Relaxed structures: ScCuO2

In ScCuO2, every Sc atom was replaced by Y, In or La. Each began in the structure of ScCuO2, and the atoms and the lattice relaxed within its symmetry.

InCuO2 (R-3m), held on the lattice of ScCuO2, relaxed in PBEsol (Quantum ESPRESSO):
{"group": "R-3m", "cell": {"a": 3.199, "c": 16.959}, "sites": [["Cu", "3a", 0, 0, 0], ["In", "3b", 0, 0, 0.5], ["O", "6c", 0, 0, 0.1051]]}
